Computed properties of CaLa3Rh2Si2 (P1)

CaLa3Rh2Si2 was modelled from Ca2PtSi (P21/m) by replacing 75% of the Ca by La in an ordered pattern, then rearranging the La and Ca atoms into a pattern of space group P1, then replacing Pt by Rh.

How was it computed?
The DFT code relaxed the cell in r2SCAN, with the DFT code's soft PAW datasets, plane waves to 500 eV, Gaussian smearing of 0.1 eV. That geometry also served for the hybrid HSE06. A copy was also relaxed with PBEsol.

Computing times, on virtual CPUs of a shared AMD EPYC server
Method | k-points | One run
r2SCAN | 5×5×4 | 2.4 min on 4 CPUs
PBEsol | 5×5×4 | 2.8 min on 2 CPUs
r2SCAN+rVV10 | 5×5×4 | 2.5 min on 2 CPUs
HSE06 | 5×5×4 | 2.7 min on 8 CPUs
One run is the wall time to compute the 16-atom cell from scratch, at fixed geometry with those k-points, plus any analysis of its bands, orbitals and charges, which differs between methods.

HSE06 tends to make a metal's bands too wide and its moments too large, so a GGA is often nearer to measurement. The density of states is a broadened average over interpolated bands, and can be 20% or more from the value at the Fermi level itself.

Where are the atoms?
The crystal is triclinic, P1 (No. 1), with a = 6.969 Å, b = 7.059 Å, c = 9.188 Å, α = 70.5°, β = 70.2°, γ = 78.6°. Its sites are Si (0.844, 0.581, 0.262), (0.339, 0.081, 0.269), (0.664, 0.907, 0.730), (0.160, 0.435, 0.729); La (0.519, 0.267, 0.444), (0.010, 0.771, 0.441), (0.991, 0.228, 0.565), (0.524, 0.293, 0.907), (0.969, 0.209, 0.084), (0.470, 0.716, 0.090); Ca (0.480, 0.743, 0.555), (0.028, 0.767, 0.910); Rh (0.325, 0.089, 0.764), (0.791, 0.549, 0.790), (0.203, 0.440, 0.219), (0.701, 0.940, 0.206).

What does the calculation predict?
Formation energy (eV/atom): r2SCAN gives −0.772, PBEsol gives −0.695
Volume per atom (Å³): r2SCAN gives 24.94, PBEsol gives 23.89
Density of states within 0.4 eV of E_F (states/eV per atom): r2SCAN gives 0.65, HSE06 gives 0.53, PBEsol gives 0.74

It has no band gap in r2SCAN. It has none in HSE06 either.